Relaxed structures: CuZnO2

Shear strain was applied to CuZnO2 between [1-100] and [0001]. The strain is the decrease of the right angle between them, in hundredths of a radian. Only the atoms relaxed in the strained cells.

CuZnO2 (P3m1), +1.12% shear strain between [1-100] and [0001], relaxed in r2SCAN:
{"group": "Cm", "cell": {"a": 5.524, "b": 3.189, "c": 15.691, "beta": 90.64}, "sites": [["Cu", "2a", 0.0016, 0, 0.5014], ["Cu", "2a", 0.1645, 0.5, 0.6662], ["Cu", "2a", 0.1648, 0.5, 0.0014], ["O", "2a", 0.0025, 0, 0.3747], ["O", "2a", 0.1665, 0.5, 0.8715], ["O", "2a", 0.167, 0.5, 0.2078], ["O", "2a", 0.1696, 0.5, 0.5408], ["O", "2a", 0.4989, 0.5, 0.7043], ["O", "2a", 0.4993, 0.5, 0.0393], ["Zn", "2a", 0.1678, 0.5, 0.3341], ["Zn", "2a", 0.4985, 0.5, 0.8323], ["Zn", "2a", 0.4989, 0.5, 0.1655]]}

CuZnO2 (P3m1), +1.12% shear strain between [1-100] and [0001], relaxed in PBEsol:
{"group": "Cm", "cell": {"a": 5.508, "b": 3.18, "c": 15.68, "beta": 90.64}, "sites": [["Cu", "2a", 0.0018, 0, 0.5015], ["Cu", "2a", 0.1645, 0.5, 0.6659], ["Cu", "2a", 0.165, 0.5, 0.001], ["O", "2a", 0.0024, 0, 0.3755], ["O", "2a", 0.1663, 0.5, 0.8722], ["O", "2a", 0.1669, 0.5, 0.208], ["O", "2a", 0.1698, 0.5, 0.5412], ["O", "2a", 0.499, 0.5, 0.7044], ["O", "2a", 0.4995, 0.5, 0.0389], ["Zn", "2a", 0.1677, 0.5, 0.3341], ["Zn", "2a", 0.4983, 0.5, 0.832], ["Zn", "2a", 0.4988, 0.5, 0.1649]]}

CuZnO2 (P3m1), +2.25% shear strain between [1-100] and [0001], relaxed in r2SCAN:
{"group": "Cm", "cell": {"a": 5.524, "b": 3.189, "c": 15.691, "beta": 91.29}, "sites": [["Cu", "2a", 0.0026, 0, 0.5015], ["Cu", "2a", 0.1628, 0.5, 0.6661], ["Cu", "2a", 0.1632, 0.5, 0.0014], ["O", "2a", 0.0048, 0, 0.3748], ["O", "2a", 0.1666, 0.5, 0.8715], ["O", "2a", 0.1671, 0.5, 0.2078], ["O", "2a", 0.1719, 0.5, 0.5408], ["O", "2a", 0.4983, 0.5, 0.7043], ["O", "2a", 0.4988, 0.5, 0.0393], ["Zn", "2a", 0.1688, 0.5, 0.3342], ["Zn", "2a", 0.4973, 0.5, 0.8323], ["Zn", "2a", 0.4977, 0.5, 0.1655]]}

CuZnO2 (P3m1), +2.25% shear strain between [1-100] and [0001], relaxed in PBEsol:
{"group": "Cm", "cell": {"a": 5.508, "b": 3.18, "c": 15.681, "beta": 91.29}, "sites": [["Cu", "2a", 0.0024, 0, 0.5015], ["Cu", "2a", 0.1631, 0.5, 0.6658], ["Cu", "2a", 0.1637, 0.5, 0.001], ["O", "2a", 0.0043, 0, 0.3755], ["O", "2a", 0.1667, 0.5, 0.8722], ["O", "2a", 0.1669, 0.5, 0.208], ["O", "2a", 0.1717, 0.5, 0.5412], ["O", "2a", 0.4988, 0.5, 0.7044], ["O", "2a", 0.4994, 0.5, 0.0389], ["Zn", "2a", 0.1683, 0.5, 0.3341], ["Zn", "2a", 0.4973, 0.5, 0.8319], ["Zn", "2a", 0.4974, 0.5, 0.1649]]}

CuZnO2 (P3m1), +3.38% shear strain between [1-100] and [0001], relaxed in r2SCAN:
{"group": "Cm", "cell": {"a": 5.525, "b": 3.189, "c": 15.693, "beta": 91.94}, "sites": [["Cu", "2a", 0.0033, 0, 0.5015], ["Cu", "2a", 0.1614, 0.5, 0.6661], ["Cu", "2a", 0.1616, 0.5, 0.0013], ["O", "2a", 0.0069, 0, 0.3748], ["O", "2a", 0.1669, 0.5, 0.8715], ["O", "2a", 0.1673, 0.5, 0.2078], ["O", "2a", 0.1739, 0.5, 0.5408], ["O", "2a", 0.498, 0.5, 0.7043], ["O", "2a", 0.4985, 0.5, 0.0392], ["Zn", "2a", 0.1696, 0.5, 0.3342], ["Zn", "2a", 0.4963, 0.5, 0.8322], ["Zn", "2a", 0.4965, 0.5, 0.1655]]}

CuZnO2 (P3m1), +3.38% shear strain between [1-100] and [0001], relaxed in PBEsol:
{"group": "Cm", "cell": {"a": 5.509, "b": 3.18, "c": 15.682, "beta": 91.94}, "sites": [["Cu", "2a", 0.0039, 0, 0.5016], ["Cu", "2a", 0.1614, 0.5, 0.6657], ["Cu", "2a", 0.1622, 0.5, 0.001], ["O", "2a", 0.0066, 0, 0.3755], ["O", "2a", 0.1662, 0.5, 0.8722], ["O", "2a", 0.1671, 0.5, 0.208], ["O", "2a", 0.1745, 0.5, 0.5412], ["O", "2a", 0.4982, 0.5, 0.7043], ["O", "2a", 0.4991, 0.5, 0.0389], ["Zn", "2a", 0.1692, 0.5, 0.3341], ["Zn", "2a", 0.4955, 0.5, 0.8319], ["Zn", "2a", 0.4962, 0.5, 0.1649]]}
